Relaxed structures from a DFT study of interstitial H in HfO2 (P21/c)

They can include metastable forms and reference structures, such as a clean host or a free molecule. Learned potentials proposed many of the starting structures, and made any amorphous part.

A periodic cell (HHf24O48, charge +1), relaxed in HSE06:
73
Lattice="5.9776 -5.1817 -5.2301 5.9776 5.1817 -5.2301 3.3847 0 10.4407" pbc="T T T"
O 8.49 0.836 -7.014
Hf 10.221 -0.229 -6.746
Hf 7.348 -2.811 -6.307
Hf 7.325 2.356 -6.306
O 9.063 -1.752 -6.033
O 10.866 1.247 -5.344
O 6.261 -1.274 -5.103
O 11.357 -1.264 -5.106
O 6.238 3.91 -5.11
O 8.064 -3.47 -4.413
O 8.06 1.721 -4.42
Hf 9.788 -2.382 -4.125
Hf 9.796 2.778 -4.144
Hf 6.909 0.202 -3.689
Hf 12.004 0.203 -3.696
O 8.615 -0.878 -3.413
O 5.336 -3.888 -2.726
O 5.297 1.3 -2.721
O 10.435 1.325 -2.729
O 5.749 -1.363 -2.498
O 10.924 -1.349 -2.493
O 5.812 3.818 -2.496
O 7.634 -4.333 -1.801
O 2.498 0.832 -1.809
O 12.73 0.843 -1.779
O 7.623 0.852 -1.802
Hf 4.253 -0.197 -1.454
Hf 9.361 -0.22 -1.521
Hf 14.442 -0.239 -1.521
Hf 6.459 -2.822 -1.086
Hf 6.466 2.368 -1.077
O 3.083 -1.748 -0.861
O 8.168 -1.725 -0.809
O 8.184 3.438 -0.809
O 4.886 1.247 -0.093
O 10.018 1.253 -0.108
O 5.371 -1.258 0.126
O 10.488 -1.265 0.113
O 7.184 -3.456 0.815
O 7.191 1.719 0.816
O 12.308 1.779 0.855
Hf 8.894 -2.355 1.08
Hf 8.911 2.782 1.082
Hf 0.938 0.181 1.539
Hf 6.025 0.208 1.55
Hf 11.144 0.208 1.527
O 2.652 -0.884 1.801
O 7.747 -0.858 1.807
O 12.865 -0.871 1.791
O 7.758 4.311 1.814
O 9.524 -3.834 2.51
O 4.455 1.325 2.52
O 9.574 1.332 2.504
O 4.95 -1.35 2.737
O 10.067 -1.34 2.717
O 10.068 3.848 2.718
O 6.77 0.852 3.433
Hf 3.373 -0.232 3.698
Hf 8.503 -0.229 3.689
Hf 5.603 -2.802 4.147
Hf 5.591 2.359 4.148
O 7.344 -1.753 4.411
O 7.31 3.434 4.43
O 9.14 -3.939 5.117
O 9.127 1.229 5.123
O 4.001 1.257 5.133
O 4.501 -1.247 5.347
O 6.349 1.657 6.042
Hf 8.127 -2.473 6.272
Hf 8.06 2.807 6.316
H 7.308 0.073 6.441
Hf 5.002 0.247 6.757
O 6.95 -0.723 6.886

A periodic cell (HHf24O48, net moment 1 μB), relaxed in HSE06:
73
Lattice="5.9776 -5.1817 -5.2301 5.9776 5.1817 -5.2301 3.3847 0 10.4407" pbc="T T T"
O 8.474 0.857 -7.017
Hf 10.21 -0.223 -6.756
Hf 7.307 -2.807 -6.306
Hf 7.27 2.356 -6.306
O 9.041 -1.733 -6.041
O 10.85 1.259 -5.355
O 6.237 -1.262 -5.112
O 11.347 -1.255 -5.118
O 6.226 3.915 -5.11
O 8.062 -3.462 -4.423
O 8.052 1.721 -4.426
Hf 9.778 -2.378 -4.147
Hf 9.778 2.794 -4.138
Hf 6.884 0.203 -3.704
Hf 11.998 0.21 -3.707
O 8.614 -0.867 -3.428
O 5.364 -3.886 -2.735
O 5.318 1.335 -2.725
O 10.428 1.331 -2.736
O 5.845 -1.321 -2.501
O 10.916 -1.338 -2.505
O 5.8 3.835 -2.498
H 3.764 -2.476 -2.114
O 7.644 -4.316 -1.809
O 2.506 0.866 -1.803
O 7.632 0.87 -1.812
O 12.732 0.858 -1.81
Hf 4.24 -0.196 -1.547
Hf 9.345 -0.216 -1.532
Hf 14.458 -0.213 -1.537
Hf 6.459 -2.814 -1.095
Hf 6.459 2.372 -1.09
O 3.001 -1.686 -0.79
O 8.172 -1.724 -0.81
O 8.177 3.455 -0.808
O 4.888 1.253 -0.124
O 9.993 1.255 -0.118
O 5.346 -1.263 0.098
O 10.476 -1.253 0.106
O 7.185 -3.459 0.8
O 7.188 1.722 0.808
O 12.288 1.733 0.815
Hf 8.91 -2.376 1.078
Hf 8.912 2.805 1.08
Hf 0.922 0.203 1.521
Hf 6.015 0.208 1.52
Hf 11.121 0.211 1.523
O 2.634 -0.883 1.813
O 7.731 -0.877 1.804
O 12.854 -0.854 1.792
O 7.74 4.315 1.8
O 9.557 -3.845 2.492
O 4.452 1.33 2.489
O 9.55 1.33 2.497
O 4.942 -1.345 2.723
O 10.043 -1.336 2.719
O 10.051 3.843 2.715
O 6.749 0.855 3.422
Hf 3.375 -0.219 3.699
Hf 8.464 -0.236 3.703
Hf 5.59 -2.809 4.141
Hf 5.59 2.377 4.133
O 7.31 -1.746 4.415
O 7.314 3.45 4.406
O 9.133 -3.935 5.105
O 9.113 1.247 5.109
O 4.017 1.256 5.107
O 4.507 -1.255 5.338
O 6.302 1.764 6.037
Hf 8.036 -2.385 6.337
Hf 8.039 2.809 6.31
Hf 5.152 0.227 6.74
O 6.924 -0.763 6.954

A periodic cell (HHf24O48, charge -1), relaxed in HSE06:
73
Lattice="5.9776 -5.1817 -5.2301 5.9776 5.1817 -5.2301 3.3847 0 10.4407" pbc="T T T"
O 8.415 0.852 -7.027
Hf 10.178 -0.208 -6.751
Hf 7.313 -2.814 -6.353
Hf 7.289 2.39 -6.324
O 8.997 -1.715 -6.041
O 10.84 1.268 -5.355
O 11.334 -1.255 -5.138
O 6.245 -1.238 -5.13
O 6.203 3.977 -5.122
O 8.264 -3.67 -4.646
O 8.037 1.734 -4.437
Hf 9.771 -2.385 -4.192
Hf 9.764 2.824 -4.159
Hf 4.72 -2.384 -4.113
Hf 11.991 0.242 -3.751
Hf 6.883 -4.822 -3.664
Hf 6.864 0.229 -3.722
O 8.578 -0.895 -3.454
H 6.823 -2.885 -3.254
O 10.419 1.335 -2.756
O 5.308 1.375 -2.764
O 5.058 -3.919 -2.693
O 10.907 -1.327 -2.532
O 5.701 -1.219 -2.473
O 5.773 3.866 -2.512
O 2.512 0.926 -1.934
O 12.747 0.892 -1.861
O 7.626 0.874 -1.844
O 7.569 -4.422 -1.734
Hf 9.343 -0.218 -1.568
Hf 14.46 -0.204 -1.563
Hf 4.176 -0.185 -1.529
Hf 6.433 -2.796 -1.226
Hf 6.448 2.388 -1.137
O 8.157 -1.731 -0.871
O 3.018 -1.697 -0.81
O 8.184 3.427 -0.83
O 4.92 1.272 -0.163
O 9.994 1.252 -0.147
O 10.457 -1.255 0.077
O 5.337 -1.247 0.097
O 7.175 -3.446 0.747
O 7.189 1.722 0.776
O 12.312 1.709 0.77
Hf 8.883 -2.381 1.035
Hf 8.898 2.806 1.06
Hf 6.012 0.215 1.486
Hf 11.119 0.222 1.5
O 2.603 -0.874 1.819
O 7.724 -0.872 1.773
O 12.788 -0.91 1.798
O 7.728 4.317 1.773
O 9.543 -3.851 2.446
O 4.442 1.33 2.463
O 9.536 1.342 2.461
O 4.942 -1.341 2.708
O 10.019 -1.339 2.691
O 10.036 3.854 2.697
O 6.755 0.874 3.376
Hf 3.362 -0.24 3.675
Hf 8.471 -0.217 3.673
Hf 5.601 -2.807 4.131
Hf 5.582 2.379 4.097
O 7.313 -1.715 4.414
O 7.288 3.487 4.382
O 9.136 -3.885 5.082
O 4.01 1.259 5.064
O 9.113 1.27 5.074
O 4.495 -1.263 5.308
O 6.335 1.718 5.957
Hf 8.046 2.848 6.283
Hf 5.161 0.223 6.687
O 6.842 -0.887 7.001

A periodic cell (HHf24O48, net moment 1 μB), relaxed in HSE06:
73
Lattice="5.9776 -5.1817 -5.2301 5.9776 5.1817 -5.2301 3.3847 0 10.4407" pbc="T T T"
O 8.5 0.867 -7.021
Hf 10.214 -0.219 -6.74
Hf 7.318 -2.803 -6.296
Hf 7.335 2.378 -6.301
O 9.046 -1.728 -6.018
O 10.867 1.253 -5.332
O 6.266 -1.27 -5.098
O 11.352 -1.263 -5.102
O 6.236 3.93 -5.093
O 8.065 -3.466 -4.406
O 8.079 1.716 -4.402
Hf 9.781 -2.383 -4.128
Hf 9.788 2.801 -4.124
Hf 6.894 0.211 -3.689
Hf 12.002 0.203 -3.692
O 8.606 -0.877 -3.402
O 5.322 -3.852 -2.717
O 5.309 1.321 -2.72
O 10.432 1.326 -2.715
O 5.783 -1.338 -2.491
O 10.914 -1.344 -2.49
O 5.805 3.838 -2.483
O 7.626 -4.321 -1.786
O 12.719 0.823 -1.791
O 2.511 0.866 -1.792
O 7.621 0.858 -1.793
Hf 4.235 -0.212 -1.502
Hf 9.347 -0.222 -1.516
Hf 14.453 -0.224 -1.515
Hf 6.453 -2.809 -1.072
Hf 6.457 2.372 -1.071
O 3.07 -1.717 -0.776
O 8.172 -1.727 -0.793
O 8.18 3.446 -0.796
O 9.994 1.246 -0.102
O 4.886 1.253 -0.099
O 5.38 -1.258 0.127
O 10.482 -1.264 0.12
O 7.185 -3.452 0.829
O 7.189 1.727 0.825
O 12.306 1.716 0.81
Hf 8.905 -2.369 1.104
Hf 8.919 2.797 1.097
Hf 0.917 0.209 1.546
Hf 6.025 0.209 1.543
Hf 11.131 0.206 1.536
O 2.633 -0.875 1.83
O 7.747 -0.855 1.814
O 12.861 -0.87 1.809
O 7.75 4.313 1.811
O 9.55 -3.848 2.515
O 4.451 1.328 2.517
O 9.572 1.333 2.507
O 4.944 -1.342 2.74
O 10.06 -1.338 2.731
O 10.046 3.848 2.736
O 6.751 0.855 3.441
Hf 3.372 -0.222 3.715
Hf 8.476 -0.213 3.73
Hf 5.59 -2.823 4.146
Hf 5.582 2.371 4.157
O 7.359 -1.83 4.362
O 7.315 3.437 4.429
O 9.14 -3.933 5.125
O 4.012 1.251 5.134
O 9.185 1.287 5.111
O 4.512 -1.262 5.348
H 7.552 -0.053 5.663
O 6.316 1.726 6.057
Hf 8.058 -2.397 6.304
Hf 8.055 2.806 6.32
Hf 5.117 0.221 6.772
O 6.818 -0.923 7.067

A periodic cell (HHf24O48, charge +1), relaxed in DD-RSH-CAM:
73
Lattice="5.9776 -5.1817 -5.2301 5.9776 5.1817 -5.2301 3.3847 0 10.4407" pbc="T T T"
O 8.496 0.847 -7.027
Hf 10.217 -0.226 -6.747
Hf 7.351 -2.807 -6.306
Hf 7.328 2.358 -6.305
O 9.056 -1.742 -6.021
O 10.875 1.249 -5.348
O 6.252 -1.275 -5.1
O 11.347 -1.266 -5.103
O 6.229 3.909 -5.107
O 8.07 -3.48 -4.426
O 8.066 1.712 -4.432
Hf 9.784 -2.384 -4.125
Hf 9.792 2.776 -4.144
Hf 6.913 0.199 -3.69
Hf 12.008 0.2 -3.695
O 8.609 -0.887 -3.401
O 5.346 -3.889 -2.73
O 5.305 1.297 -2.725
O 10.445 1.323 -2.733
O 5.739 -1.363 -2.494
O 10.914 -1.348 -2.489
O 5.802 3.82 -2.493
O 7.641 -4.323 -1.814
O 2.503 0.842 -1.82
O 7.629 0.863 -1.815
O 12.736 0.853 -1.792
Hf 4.25 -0.193 -1.454
Hf 9.357 -0.217 -1.522
Hf 14.438 -0.236 -1.521
Hf 6.463 -2.82 -1.085
Hf 6.47 2.372 -1.076
O 3.077 -1.737 -0.849
O 8.162 -1.715 -0.797
O 8.178 3.448 -0.797
O 4.896 1.248 -0.098
O 10.028 1.254 -0.112
O 5.36 -1.259 0.13
O 10.478 -1.267 0.116
O 7.191 -3.466 0.803
O 7.197 1.709 0.803
O 12.315 1.767 0.841
Hf 8.89 -2.357 1.079
Hf 8.907 2.779 1.082
Hf 0.942 0.179 1.539
Hf 11.148 0.205 1.528
Hf 6.029 0.205 1.55
O 2.646 -0.893 1.813
O 7.742 -0.869 1.819
O 12.859 -0.881 1.804
O 7.753 4.301 1.826
O 9.535 -3.836 2.506
O 4.466 1.323 2.517
O 9.584 1.331 2.501
O 4.94 -1.348 2.741
O 10.058 -1.338 2.721
O 10.059 3.851 2.72
O 6.776 0.862 3.42
Hf 3.37 -0.229 3.698
Hf 8.499 -0.227 3.688
Hf 5.607 -2.8 4.147
Hf 5.596 2.361 4.149
O 7.339 -1.743 4.422
O 7.304 3.444 4.443
O 9.149 -3.936 5.114
O 9.136 1.23 5.12
O 4.013 1.258 5.132
O 4.491 -1.248 5.351
O 6.359 1.645 6.029
Hf 8.126 -2.475 6.269
Hf 8.058 2.806 6.315
H 7.297 0.058 6.451
Hf 5.007 0.245 6.757
O 6.945 -0.73 6.898

A periodic cell (HHf24O48, net moment 1 μB), relaxed in DD-RSH-CAM:
73
Lattice="5.9776 -5.1817 -5.2301 5.9776 5.1817 -5.2301 3.3847 0 10.4407" pbc="T T T"
O 8.477 0.863 -7.028
Hf 10.206 -0.221 -6.756
Hf 7.312 -2.804 -6.306
Hf 7.276 2.359 -6.305
O 9.035 -1.724 -6.028
O 10.86 1.26 -5.358
O 6.228 -1.262 -5.11
O 11.337 -1.257 -5.114
O 6.217 3.913 -5.107
O 8.067 -3.472 -4.435
O 8.058 1.711 -4.438
Hf 9.773 -2.381 -4.147
Hf 9.774 2.792 -4.139
Hf 6.888 0.2 -3.702
Hf 12.002 0.207 -3.707
O 8.607 -0.877 -3.415
O 5.37 -3.884 -2.739
O 5.327 1.333 -2.728
O 10.438 1.329 -2.74
O 5.833 -1.319 -2.499
O 10.906 -1.336 -2.501
O 5.789 3.836 -2.494
H 3.757 -2.486 -2.096
O 7.649 -4.306 -1.822
O 2.511 0.876 -1.816
O 7.637 0.88 -1.824
O 12.738 0.868 -1.823
Hf 4.235 -0.191 -1.545
Hf 9.341 -0.213 -1.533
Hf 14.454 -0.211 -1.538
Hf 6.463 -2.811 -1.095
Hf 6.463 2.375 -1.09
O 2.998 -1.677 -0.78
O 8.165 -1.714 -0.798
O 8.171 3.465 -0.796
O 4.898 1.255 -0.126
O 10.004 1.257 -0.122
O 5.337 -1.264 0.101
O 10.467 -1.255 0.11
O 7.191 -3.469 0.788
O 7.195 1.712 0.796
O 12.296 1.723 0.803
Hf 8.905 -2.379 1.077
Hf 8.908 2.803 1.079
Hf 0.924 0.202 1.523
Hf 6.019 0.206 1.52
Hf 11.126 0.208 1.524
O 2.627 -0.892 1.825
O 7.725 -0.886 1.816
O 12.848 -0.865 1.805
O 7.735 4.306 1.812
O 9.567 -3.846 2.488
O 4.462 1.328 2.486
O 9.561 1.33 2.493
O 4.932 -1.343 2.726
O 10.033 -1.335 2.721
O 10.042 3.844 2.718
O 6.756 0.865 3.41
Hf 3.37 -0.216 3.698
Hf 8.461 -0.232 3.701
Hf 5.594 -2.806 4.141
Hf 5.594 2.38 4.133
O 7.304 -1.736 4.425
O 7.308 3.46 4.419
O 9.144 -3.934 5.1
O 9.124 1.249 5.105
O 4.027 1.257 5.103
O 4.497 -1.257 5.341
O 6.309 1.753 6.024
Hf 8.034 -2.387 6.33
Hf 8.036 2.806 6.309
Hf 5.156 0.225 6.74
O 6.918 -0.775 6.968

A periodic cell (HHf24O48, charge -1), relaxed in DD-RSH-CAM:
73
Lattice="5.9776 -5.1817 -5.2301 5.9776 5.1817 -5.2301 3.3847 0 10.4407" pbc="T T T"
O 8.422 0.861 -7.041
Hf 10.174 -0.203 -6.755
Hf 7.318 -2.811 -6.352
Hf 7.295 2.391 -6.324
O 8.991 -1.704 -6.028
O 10.849 1.268 -5.358
O 11.323 -1.256 -5.135
O 6.232 -1.237 -5.128
O 6.191 3.972 -5.121
O 8.265 -3.673 -4.653
O 8.043 1.724 -4.449
Hf 9.766 -2.387 -4.192
Hf 9.761 2.821 -4.16
Hf 4.714 -2.387 -4.113
Hf 11.995 0.24 -3.75
Hf 6.889 -4.828 -3.668
Hf 6.868 0.225 -3.722
O 8.576 -0.899 -3.444
H 6.833 -2.872 -3.265
O 10.429 1.333 -2.759
O 5.319 1.373 -2.769
O 5.071 -3.924 -2.696
O 10.897 -1.326 -2.527
O 5.694 -1.222 -2.47
O 5.762 3.866 -2.509
O 2.518 0.935 -1.943
O 7.632 0.884 -1.857
O 12.752 0.901 -1.873
O 7.574 -4.414 -1.748
Hf 9.339 -0.215 -1.568
Hf 14.454 -0.202 -1.564
Hf 4.173 -0.184 -1.53
Hf 6.438 -2.794 -1.222
Hf 6.451 2.39 -1.136
O 8.151 -1.72 -0.858
O 3.013 -1.688 -0.799
O 8.176 3.437 -0.817
O 4.927 1.273 -0.165
O 10.004 1.254 -0.151
O 10.447 -1.257 0.08
O 5.326 -1.247 0.102
O 7.181 -3.456 0.737
O 7.194 1.713 0.764
O 12.317 1.698 0.758
Hf 8.878 -2.384 1.035
Hf 8.893 2.803 1.06
Hf 6.016 0.212 1.487
Hf 11.123 0.219 1.5
O 2.6 -0.882 1.829
O 7.718 -0.881 1.785
O 12.782 -0.919 1.809
O 7.721 4.307 1.786
O 9.552 -3.852 2.444
O 4.451 1.329 2.46
O 9.546 1.339 2.456
O 4.932 -1.34 2.712
O 10.009 -1.338 2.695
O 10.025 3.855 2.701
O 6.76 0.883 3.364
Hf 3.358 -0.239 3.675
Hf 8.466 -0.214 3.671
Hf 5.605 -2.805 4.133
Hf 5.586 2.381 4.099
O 7.307 -1.705 4.425
O 7.281 3.496 4.394
O 9.146 -3.883 5.079
O 4.02 1.259 5.062
O 9.123 1.273 5.07
O 4.485 -1.265 5.313
O 6.34 1.708 5.946
Hf 8.041 2.845 6.283
Hf 5.165 0.221 6.69
O 6.835 -0.896 7.014

A periodic cell (HHf24O48, net moment 1 μB), relaxed in DD-RSH-CAM:
73
Lattice="5.9776 -5.1817 -5.2301 5.9776 5.1817 -5.2301 3.3847 0 10.4407" pbc="T T T"
O 8.506 0.879 -7.041
Hf 10.211 -0.213 -6.751
Hf 7.335 -2.801 -6.308
Hf 7.337 2.381 -6.309
O 9.056 -1.727 -6.021
O 10.873 1.257 -5.346
O 6.32 -1.3 -5.127
O 11.341 -1.26 -5.099
O 6.221 3.928 -5.093
O 8.08 -3.485 -4.43
O 8.075 1.705 -4.425
Hf 9.775 -2.379 -4.131
Hf 9.775 2.797 -4.129
Hf 6.87 0.206 -3.703
Hf 12.005 0.205 -3.698
O 8.588 -0.889 -3.397
O 5.338 -3.848 -2.731
O 5.312 1.334 -2.718
O 10.438 1.324 -2.73
O 5.767 -1.33 -2.493
O 10.897 -1.34 -2.489
O 5.795 3.845 -2.483
O 7.635 -4.302 -1.809
O 12.726 0.846 -1.813
O 2.518 0.871 -1.812
O 7.623 0.876 -1.823
Hf 4.23 -0.207 -1.495
Hf 9.334 -0.215 -1.528
Hf 14.445 -0.22 -1.518
Hf 6.452 -2.804 -1.08
Hf 6.457 2.375 -1.076
O 3.059 -1.704 -0.767
O 8.154 -1.705 -0.779
O 8.165 3.462 -0.785
O 4.895 1.252 -0.103
O 10.003 1.254 -0.115
O 5.361 -1.254 0.133
O 10.466 -1.259 0.119
O 7.19 -3.462 0.806
O 7.195 1.713 0.806
O 12.32 1.71 0.789
Hf 8.895 -2.358 1.098
Hf 8.908 2.796 1.092
Hf 0.918 0.21 1.539
Hf 6.029 0.209 1.55
Hf 11.135 0.213 1.529
O 2.623 -0.887 1.841
O 7.738 -0.864 1.841
O 12.851 -0.878 1.813
O 7.737 4.302 1.825
O 9.558 -3.844 2.5
O 4.464 1.328 2.512
O 9.578 1.333 2.497
O 4.929 -1.341 2.746
O 10.045 -1.33 2.727
O 10.028 3.854 2.738
O 6.761 0.864 3.438
Hf 3.364 -0.22 3.712
Hf 8.476 -0.214 3.749
Hf 5.591 -2.82 4.145
Hf 5.584 2.374 4.154
O 7.343 -1.802 4.377
O 7.3 3.455 4.439
O 9.146 -3.926 5.111
O 4.014 1.26 5.124
O 9.188 1.292 5.094
O 4.49 -1.255 5.352
O 6.321 1.71 6.038
H 7.726 -0.241 6.052
Hf 8.075 -2.386 6.275
Hf 8.045 2.805 6.315
Hf 5.105 0.23 6.764
O 6.788 -0.933 7.08

A periodic cell (HHf24O48, atomic moments summing to 0.7 μB), relaxed in r2SCAN:
73
Lattice="5.9776 -5.1817 -5.2301 5.9776 5.1817 -5.2301 3.3847 0 10.4407" pbc="T T T"
O 8.455 0.866 -7.038
Hf 10.185 -0.204 -6.764
Hf 7.29 -2.795 -6.33
Hf 7.291 2.376 -6.32
O 9.017 -1.721 -6.043
O 10.831 1.261 -5.358
O 6.22 -1.259 -5.109
O 11.342 -1.247 -5.132
O 6.205 3.93 -5.11
O 8.092 -3.497 -4.449
O 8.028 1.734 -4.425
Hf 9.799 -2.354 -4.162
Hf 9.763 2.808 -4.161
Hf 6.858 0.225 -3.711
Hf 11.989 0.238 -3.729
O 8.596 -0.855 -3.452
H 7.326 -2.71 -3.107
O 5.242 -3.861 -2.738
O 5.289 1.347 -2.741
O 10.408 1.336 -2.747
O 5.725 -1.293 -2.499
O 10.905 -1.331 -2.521
O 5.775 3.846 -2.51
O 2.479 0.882 -1.819
O 7.599 0.853 -1.817
O 12.722 0.876 -1.829
O 7.554 -4.423 -1.748
Hf 4.19 -0.205 -1.527
Hf 9.333 -0.212 -1.55
Hf 14.438 -0.209 -1.546
Hf 6.443 -2.798 -1.137
Hf 6.437 2.371 -1.106
O 3.029 -1.721 -0.815
O 8.166 -1.733 -0.842
O 8.174 3.416 -0.834
O 4.863 1.267 -0.129
O 9.975 1.253 -0.135
O 10.462 -1.255 0.094
O 5.345 -1.247 0.101
O 7.166 -3.435 0.789
O 7.162 1.732 0.799
O 12.281 1.724 0.786
Hf 8.886 -2.371 1.063
Hf 8.886 2.806 1.071
Hf 0.875 0.197 1.541
Hf 5.995 0.215 1.511
Hf 11.108 0.218 1.506
O 2.608 -0.867 1.795
O 7.721 -0.857 1.782
O 12.821 -0.87 1.784
O 7.726 4.327 1.78
O 9.531 -3.837 2.479
O 4.422 1.339 2.487
O 9.535 1.338 2.476
O 4.922 -1.338 2.715
O 10.027 -1.33 2.711
O 10.025 3.852 2.718
O 6.735 0.866 3.406
Hf 3.347 -0.23 3.694
Hf 8.455 -0.212 3.681
Hf 5.566 -2.807 4.126
Hf 5.564 2.375 4.124
O 7.29 -1.723 4.402
O 7.287 3.46 4.394
O 9.129 -3.918 5.104
O 3.989 1.255 5.094
O 9.105 1.255 5.089
O 4.483 -1.256 5.33
O 6.299 1.727 6.013
Hf 8.016 -2.366 6.3
Hf 8.017 2.811 6.294
Hf 5.123 0.221 6.734
O 6.83 -0.865 7.012
